Relaxed structures: Ca3Al2P4

In Ca3Al2P4, one P atom in 16 (6-fold site) was replaced by Ge, As or Se. All runs used one cell of 36 atoms, in which the atoms and the lattice relaxed.

Ca3Al2P4 (C2/c), relaxed in r2SCAN+rVV10:
{"group": "C2/c", "cell": {"a": 12.599, "b": 9.803, "c": 6.428, "beta": 90.52}, "sites": [["Al", "8f", 0.2037, 0.1241, 0.5891], ["Ca", "4e", 0, 0.0988, 0.25], ["Ca", "8f", 0.1203, 0.371, 0.9716], ["P", "8f", 0.1132, 0.3285, 0.4764], ["P", "8f", 0.1558, 0.0863, 0.9369]]}

Ge substituting for P (6-fold site) in Ca3Al2P4 (C2/c), 1 in 16, spin-polarized, relaxed in r2SCAN:
36
Lattice="0.0052 -9.8536 0.0624 -6.2901 4.9705 -6.4535 6.4256 -4.8893 -6.4368" pbc="T T T"
Ca 0.133 -8.826 -11.198
P 2.097 -10.589 -9.958
P 1.573 -6.518 -9.822
Ca 1.655 -3.571 -9.826
Ca -1.436 -6.148 -9.469
P -1.354 -3.183 -9.51
P -1.892 0.896 -9.259
Al 2.792 -8.473 -9.104
Ca 0.018 -0.984 -8.05
Al 3.842 -3.692 -6.987
Al -2.524 1.275 -7.02
Ge 2.017 -8.969 -6.83
P -4.296 -4.034 -6.795
Ca 1.557 -6.131 -6.638
P 1.512 -3.229 -6.596
Ca -4.764 -1.241 -6.577
P -4.84 1.747 -6.576
Ca 4.948 -8.573 -6.252
P 5.002 -11.556 -6.185
P -1.402 -6.573 -6.208
Ca -1.47 -3.616 -6.218
P 4.418 -5.776 -6.028
P -1.946 -0.802 -6.042
Al 2.667 -11.095 -5.803
Al -3.705 -6.091 -5.79
Ca 0.012 -8.853 -4.745
Al 3.79 -6.145 -3.786
Al -2.535 -1.159 -3.803
P 2.031 -10.685 -3.56
Ca 1.586 -3.634 -3.405
P 1.483 -6.614 -3.327
P -1.346 -3.174 -3.128
Ca -1.503 -6.162 -2.971
P -1.947 0.882 -2.787
Al 2.623 -8.62 -2.591
Ca 0.026 -0.96 -1.603

Ge substituting for P (6-fold site) in Ca3Al2P4 (C2/c), 1 in 16, spin-polarized, relaxed in PBEsol:
36
Lattice="0.0004 -9.8017 0.058 -6.2152 4.9392 -6.3306 6.4072 -4.8629 -6.3743" pbc="T T T"
Ca 0.184 -8.788 -11.037
P 2.12 -10.554 -9.797
P 1.581 -6.482 -9.694
Ca 1.683 -3.562 -9.691
P -1.283 -3.181 -9.358
Ca -1.384 -6.115 -9.326
P -1.833 0.903 -9.143
Al 2.814 -8.429 -8.984
Ca 0.057 -0.98 -7.932
Al 3.84 -3.668 -6.901
Al -2.478 1.269 -6.908
Ge 2.016 -8.896 -6.716
P -4.242 -3.998 -6.657
Ca 1.579 -6.093 -6.539
P 1.507 -3.223 -6.519
Ca -4.707 -1.229 -6.464
P -4.796 1.729 -6.467
Ca 4.931 -8.533 -6.192
P 5.009 -11.485 -6.115
P -1.345 -6.537 -6.105
Ca -1.432 -3.609 -6.129
P 4.424 -5.761 -5.986
P -1.905 -0.824 -5.971
Al 2.668 -11.037 -5.749
Al -3.65 -6.068 -5.689
Ca 0.024 -8.816 -4.68
Al 3.775 -6.121 -3.753
Al -2.506 -1.162 -3.734
P 2.023 -10.646 -3.504
Ca 1.587 -3.62 -3.37
P 1.464 -6.571 -3.304
P -1.302 -3.168 -3.065
Ca -1.477 -6.124 -2.924
P -1.917 0.895 -2.759
Al 2.615 -8.569 -2.572
Ca 0.035 -0.949 -1.58

Ge substituting for P (6-fold site) in Ca3Al2P4 (C2/c), 1 in 16, spin-polarized, relaxed in r2SCAN+rVV10:
36
Lattice="0.0037 -9.8349 0.0604 -6.2642 4.9591 -6.4134 6.4143 -4.8803 -6.4134" pbc="T T T"
Ca 0.146 -8.811 -11.145
P 2.101 -10.575 -9.907
P 1.573 -6.505 -9.775
Ca 1.657 -3.566 -9.782
P -1.335 -3.183 -9.462
Ca -1.417 -6.137 -9.416
P -1.874 0.896 -9.218
Al 2.793 -8.458 -9.063
Ca 0.029 -0.984 -8.01
Al 3.837 -3.684 -6.957
Al -2.507 1.271 -6.983
Ge 2.014 -8.948 -6.795
P -4.277 -4.024 -6.752
Ca 1.558 -6.119 -6.609
P 1.51 -3.226 -6.567
Ca -4.747 -1.237 -6.543
P -4.822 1.74 -6.539
P 4.997 -11.53 -6.164
Ca 4.94 -8.559 -6.228
P -1.386 -6.56 -6.178
Ca -1.455 -3.612 -6.187
P 4.414 -5.768 -6.01
P -1.932 -0.807 -6.015
Al 2.663 -11.075 -5.781
Al -3.687 -6.083 -5.757
Ca 0.015 -8.837 -4.723
Al 3.782 -6.135 -3.773
Al -2.525 -1.159 -3.781
P 2.027 -10.668 -3.542
Ca 1.582 -3.629 -3.393
P 1.477 -6.598 -3.315
P -1.334 -3.173 -3.109
Ca -1.492 -6.149 -2.951
P -1.938 0.884 -2.776
Al 2.618 -8.603 -2.582
Ca 0.028 -0.958 -1.595

As substituting for P (6-fold site) in Ca3Al2P4 (C2/c), 1 in 16, relaxed in r2SCAN:
36
Lattice="-0.0013 -9.8403 0.0071 -6.2744 4.9239 -6.477 6.3698 -4.9147 -6.4775" pbc="T T T"
Ca 0.079 -8.862 -11.333
Al -2.504 -1.215 -10.293
P 2.043 -10.675 -10.137
P 1.511 -6.592 -9.893
Ca 1.601 -3.639 -9.909
P -1.368 -3.225 -9.567
Ca -1.453 -6.19 -9.52
P -1.901 0.847 -9.303
Al 2.654 -8.597 -9.192
Ca 0.05 -0.985 -8.106
Al -2.517 1.224 -7.059
Al 3.8 -3.7 -7.05
As 2.012 -8.968 -6.881
P -4.302 -4.073 -6.89
Ca 1.563 -6.151 -6.641
P 1.483 -3.231 -6.626
Ca -4.746 -1.272 -6.649
P -4.833 1.692 -6.637
P 4.934 -11.538 -6.311
Ca 4.87 -8.564 -6.277
P -1.394 -6.607 -6.317
Ca -1.483 -3.644 -6.282
P 4.395 -5.762 -6.059
P -1.924 -0.837 -6.064
Al 2.624 -11.093 -5.863
Al -3.706 -6.137 -5.901
Ca 0.015 -8.862 -4.828
Al -2.544 -1.208 -3.824
P 1.996 -10.689 -3.631
P 1.459 -6.608 -3.375
Ca 1.55 -3.649 -3.401
P -1.405 -3.22 -3.11
Ca -1.51 -6.184 -3.04
P -1.955 0.848 -2.815
Al 2.593 -8.619 -2.655
Ca 0.007 -0.972 -1.616

As substituting for P (6-fold site) in Ca3Al2P4 (C2/c), 1 in 16, relaxed in PBEsol:
36
Lattice="-0.0021 -9.7837 0.0059 -6.2012 4.8944 -6.3672 6.3502 -4.8866 -6.4218" pbc="T T T"
Ca 0.125 -8.817 -11.189
Al -2.446 -1.216 -10.154
P 2.063 -10.633 -9.993
P 1.521 -6.546 -9.781
Ca 1.63 -3.627 -9.786
Ca -1.402 -6.148 -9.395
P -1.298 -3.217 -9.43
P -1.841 0.859 -9.2
Al 2.676 -8.543 -9.087
Ca 0.083 -0.978 -8.003
Al 3.798 -3.674 -6.976
Al -2.47 1.221 -6.961
As 2.018 -8.897 -6.779
P -4.25 -4.032 -6.761
Ca 1.577 -6.105 -6.561
P 1.479 -3.22 -6.556
Ca -4.684 -1.257 -6.543
P -4.788 1.673 -6.54
P 4.944 -11.463 -6.243
Ca 4.864 -8.524 -6.225
P -1.337 -6.562 -6.221
Ca -1.446 -3.632 -6.199
P 4.394 -5.749 -6.024
P -1.877 -0.852 -6.001
Al 2.632 -11.035 -5.796
Al -3.652 -6.109 -5.808
Ca 0.031 -8.817 -4.765
Al -2.512 -1.206 -3.765
P 1.989 -10.646 -3.569
Ca 1.552 -3.636 -3.364
P 1.441 -6.562 -3.347
P -1.361 -3.209 -3.054
Ca -1.485 -6.141 -2.998
P -1.923 0.862 -2.791
Al 2.587 -8.564 -2.631
Ca 0.014 -0.962 -1.595

As substituting for P (6-fold site) in Ca3Al2P4 (C2/c), 1 in 16, relaxed in r2SCAN+rVV10:
36
Lattice="-0.0014 -9.821 0.0067 -6.2496 4.9139 -6.4356 6.3611 -4.9051 -6.4524" pbc="T T T"
Ca 0.093 -8.845 -11.275
Al -2.485 -1.215 -10.238
P 2.049 -10.659 -10.081
Ca 1.606 -3.634 -9.861
P 1.514 -6.576 -9.843
Ca -1.434 -6.176 -9.469
P -1.348 -3.222 -9.514
P -1.883 0.849 -9.259
Al 2.659 -8.58 -9.148
Ca 0.061 -0.983 -8.064
Al 3.798 -3.692 -7.019
Al -2.502 1.222 -7.02
As 2.014 -8.946 -6.841
P -4.283 -4.061 -6.842
Ca 1.563 -6.138 -6.613
P 1.483 -3.227 -6.595
Ca -4.729 -1.268 -6.611
P -4.816 1.686 -6.597
P 4.933 -11.511 -6.285
Ca 4.868 -8.55 -6.253
P -1.378 -6.591 -6.282
Ca -1.468 -3.639 -6.249
P 4.392 -5.756 -6.04
P -1.91 -0.841 -6.037
Al -3.688 -6.127 -5.865
Al 2.625 -11.072 -5.836
Ca 0.02 -8.845 -4.803
Al -2.533 -1.207 -3.801
P 1.994 -10.673 -3.609
P 1.455 -6.592 -3.36
Ca 1.547 -3.644 -3.388
P -1.393 -3.217 -3.09
Ca -1.498 -6.171 -3.022
P -1.945 0.851 -2.804
Al 2.59 -8.601 -2.645
Ca 0.009 -0.971 -1.608

Se substituting for P (6-fold site) in Ca3Al2P4 (C2/c), 1 in 16, relaxed in r2SCAN:
36
Lattice="-0.0088 -9.8337 0.0022 -6.2702 4.9127 -6.4263 6.3953 -4.9097 -6.46" pbc="T T T"
Ca 0.075 -8.863 -11.286
P 2.058 -10.664 -10.058
Ca 1.617 -3.641 -9.852
P 1.533 -6.592 -9.793
Ca -1.436 -6.189 -9.46
P -1.355 -3.233 -9.549
P -1.882 0.837 -9.261
Al 2.702 -8.574 -9.242
Al -3.666 -3.68 -9.06
Ca 0.027 -1.02 -8.084
Al 3.811 -3.694 -7.054
Al -2.506 1.224 -7.024
Se 2.043 -8.997 -6.868
P -4.301 -4.078 -6.825
Ca 1.553 -6.116 -6.576
P 1.493 -3.221 -6.584
Ca -4.738 -1.279 -6.592
P -4.817 1.688 -6.559
P 4.934 -11.507 -6.335
Ca 4.95 -8.549 -6.261
P -1.382 -6.606 -6.3
Ca -1.476 -3.647 -6.256
P 4.388 -5.764 -6.073
P -1.909 -0.839 -6.039
Al 2.664 -11.18 -5.773
Al -3.698 -6.143 -5.841
Ca -0.001 -8.862 -4.796
Al 3.779 -6.137 -3.831
Al -2.539 -1.21 -3.804
P 1.992 -10.657 -3.616
P 1.468 -6.604 -3.377
Ca 1.552 -3.648 -3.337
P -1.403 -3.221 -3.078
Ca -1.492 -6.183 -3.046
P -1.957 0.851 -2.82
Ca 0.011 -0.954 -1.602

Se substituting for P (6-fold site) in Ca3Al2P4 (C2/c), 1 in 16, relaxed in PBEsol:
36
Lattice="-0.0105 -9.7741 -0.0001 -6.1993 4.8803 -6.3084 6.3846 -4.8803 -6.4039" pbc="T T T"
Ca 0.125 -8.818 -11.135
P 2.086 -10.626 -9.906
P 1.549 -6.547 -9.671
Ca 1.649 -3.63 -9.722
P -1.282 -3.225 -9.407
Ca -1.381 -6.146 -9.332
P -1.822 0.85 -9.154
Al 2.733 -8.526 -9.131
Al -3.593 -3.655 -8.91
Ca 0.067 -1.009 -7.974
Al 3.813 -3.668 -6.982
Al -2.464 1.22 -6.922
Se 2.059 -8.928 -6.765
P -4.246 -4.037 -6.68
Ca 1.573 -6.074 -6.494
P 1.494 -3.209 -6.507
Ca -4.681 -1.266 -6.477
P -4.776 1.667 -6.454
P 4.952 -11.431 -6.27
Ca 4.945 -8.506 -6.212
P -1.325 -6.56 -6.204
Ca -1.435 -3.634 -6.168
P 4.392 -5.75 -6.041
P -1.866 -0.855 -5.977
Al 2.679 -11.111 -5.705
Al -3.641 -6.114 -5.739
Ca 0.023 -8.816 -4.736
Al 3.767 -6.104 -3.802
Al -2.512 -1.206 -3.744
P 1.989 -10.609 -3.548
P 1.454 -6.557 -3.345
Ca 1.556 -3.631 -3.302
Ca -1.467 -6.139 -3.005
P -1.358 -3.209 -3.024
P -1.927 0.866 -2.8
Ca 0.019 -0.942 -1.578

Se substituting for P (6-fold site) in Ca3Al2P4 (C2/c), 1 in 16, relaxed in r2SCAN+rVV10:
36
Lattice="-0.0088 -9.8132 0.0023 -6.2469 4.9025 -6.3841 6.3893 -4.8993 -6.4348" pbc="T T T"
Ca 0.09 -8.845 -11.226
P 2.067 -10.647 -10
Ca 1.623 -3.635 -9.802
P 1.538 -6.576 -9.741
P -1.334 -3.23 -9.496
Ca -1.417 -6.174 -9.41
Al 2.709 -8.557 -9.195
P -1.864 0.84 -9.217
Al -3.643 -3.672 -9.005
Ca 0.04 -1.016 -8.04
Al 3.811 -3.685 -7.023
Al -2.493 1.223 -6.985
Se 2.047 -8.973 -6.828
P -4.28 -4.065 -6.774
P 1.494 -3.217 -6.552
Ca -4.723 -1.274 -6.554
Ca 1.555 -6.104 -6.549
P -4.802 1.682 -6.519
P 4.936 -11.48 -6.308
P -1.365 -6.589 -6.265
Ca 4.947 -8.533 -6.237
Ca -1.46 -3.64 -6.22
P 4.385 -5.758 -6.055
P -1.897 -0.841 -6.012
Al -3.679 -6.131 -5.803
Al 2.667 -11.155 -5.747
Ca 0.007 -8.843 -4.772
Al 3.774 -6.126 -3.816
Al -2.53 -1.208 -3.78
P 1.991 -10.639 -3.593
P 1.465 -6.588 -3.36
Ca 1.55 -3.641 -3.326
P -1.391 -3.217 -3.059
Ca -1.48 -6.168 -3.029
P -1.948 0.854 -2.809
Ca 0.014 -0.952 -1.593
